Relaxed structures: GeSe

Biaxial strain was applied to a sheet of GeSe in its plane. Positive strain is tensile. Only the atoms relaxed in the strained cells.

A sheet of GeSe, -2% biaxial strain in its plane, relaxed in PBE (VASP):
4
Lattice="4.1822 0 0 0 3.8963 0 0 0 15.7881" pbc="T T F"
Se 2.185 2.922 6.562
Ge 0.392 0.974 6.696
Ge 2.483 2.922 9.092
Se 0.094 0.974 9.226

A sheet of GeSe, -1% biaxial strain in its plane, relaxed in PBE (VASP):
4
Lattice="4.2249 0 0 0 3.936 0 0 0 15.7881" pbc="T T F"
Se 2.192 2.952 6.576
Ge 0.411 0.984 6.689
Ge 2.523 2.952 9.099
Se 0.08 0.984 9.212

A sheet of GeSe, +1% biaxial strain in its plane, relaxed in PBE (VASP):
4
Lattice="4.3103 0 0 0 4.0155 0 0 0 15.7881" pbc="T T F"
Se 2.209 3.012 6.602
Ge 0.447 1.004 6.679
Ge 2.602 3.012 9.109
Se 0.053 1.004 9.186

A sheet of GeSe, +2% biaxial strain in its plane, relaxed in PBE (VASP):
4
Lattice="4.3529 0 0 0 4.0553 0 0 0 15.7881" pbc="T T F"
Se 2.216 3.041 6.615
Ge 0.466 1.014 6.674
Ge 2.642 3.041 9.114
Se 0.04 1.014 9.173
